Relaxed structures: Cs2BiOF5

In Cs2BiOF5, every Bi atom was replaced by P or Sb. Each began in the structure of Cs2BiOF5, and the atoms and the lattice relaxed within its symmetry.

Cs2BiOF5 (I4mm), relaxed in MS-PBEl (VASP):
{"group": "I4mm", "cell": {"a": 6.789, "c": 9.98}, "sites": [["Bi", "2a", 0, 0, 0.2413], ["Cs", "4b", 0, 0.5, 0.4933], ["F", "2a", 0, 0, 0.4495], ["F", "8c", 0.2176, 0.2176, 0.2693], ["O", "2a", 0, 0, 0.0447]]}

Cs2POF5 (I4mm), relaxed in PBEsol (our DFT code):
{"group": "I4mm", "cell": {"a": 6.088, "c": 9.381}, "sites": [["Cs", "4b", 0, 0.5, 0.006], ["F", "2a", 0, 0, 0.4252], ["F", "8c", 0.1948, 0.1948, 0.2611], ["O", "2a", 0, 0, 0.0772], ["P", "2a", 0, 0, 0.2403]]}

Cs2POF5 (I4mm), relaxed in MS-PBEl (VASP):
{"group": "I4mm", "cell": {"a": 6.32, "c": 9.668}, "sites": [["Cs", "4b", 0, 0.5, 0.0063], ["F", "2a", 0, 0, 0.4208], ["F", "8c", 0.1892, 0.1892, 0.261], ["O", "2a", 0, 0, 0.0819], ["P", "2a", 0, 0, 0.2401]]}

Cs2SbOF5 (I4mm), relaxed in r2SCAN+D3(BJ)-ATM (our DFT code):
{"group": "I4mm", "cell": {"a": 6.284, "c": 9.727}, "sites": [["Cs", "4b", 0, 0.5, 0.0011], ["F", "2a", 0, 0, 0.4418], ["F", "8c", 0.2177, 0.2177, 0.2655], ["O", "2a", 0, 0, 0.0524], ["Sb", "2a", 0, 0, 0.241]]}

Cs2SbOF5 (I4mm), relaxed in MS-PBEl (VASP):
{"group": "I4mm", "cell": {"a": 6.572, "c": 10.133}, "sites": [["Cs", "4b", 0, 0.5, 0.4987], ["F", "2a", 0, 0, 0.4366], ["F", "8c", 0.2105, 0.2105, 0.2663], ["O", "2a", 0, 0, 0.0581], ["Sb", "2a", 0, 0, 0.2417]]}

Cs2SbOF5 (I4mm), held on the lattice of Cs2BiOF5, relaxed in r2SCAN (our DFT code) (doubtful: two programs disagree under PBEsol):
{"group": "I4mm", "cell": {"a": 6.504, "c": 9.61}, "sites": [["Cs", "4b", 0, 0.5, 0.4999], ["F", "2a", 0, 0, 0.4439], ["F", "8c", 0.2108, 0.2108, 0.2661], ["O", "2a", 0, 0, 0.0501], ["Sb", "2a", 0, 0, 0.241]]}

Cs2SbOF5 (I4mm), held on the lattice of Cs2BiOF5, relaxed in PBEsol (our DFT code) (doubtful: two programs disagree under PBEsol):
{"group": "I4mm", "cell": {"a": 6.467, "c": 9.689}, "sites": [["Cs", "4b", 0, 0.5, 0.4974], ["F", "2a", 0, 0, 0.4442], ["F", "8c", 0.2132, 0.2132, 0.2669], ["O", "2a", 0, 0, 0.0512], ["Sb", "2a", 0, 0, 0.2415]]}

Cs2SbOF5 (I4mm), held on the lattice of Cs2BiOF5, relaxed in MS-PBEl (VASP):
{"group": "I4mm", "cell": {"a": 6.788, "c": 9.982}, "sites": [["Cs", "4b", 0, 0.5, 0.4975], ["F", "2a", 0, 0, 0.4392], ["F", "8c", 0.2043, 0.2043, 0.267], ["O", "2a", 0, 0, 0.0555], ["Sb", "2a", 0, 0, 0.2418]]}

Cs2SbOF5 (I4mm), held on the lattice of Cs2BiOF5, relaxed in LDA (CP2K):
{"group": "I4mm", "cell": {"a": 6.298, "c": 9.302}, "sites": [["Cs", "4b", 0, 0.5, 0.4995], ["F", "2a", 0, 0, 0.4516], ["F", "8c", 0.2199, 0.2199, 0.2672], ["O", "2a", 0, 0, 0.0411], ["Sb", "2a", 0, 0, 0.239]]}
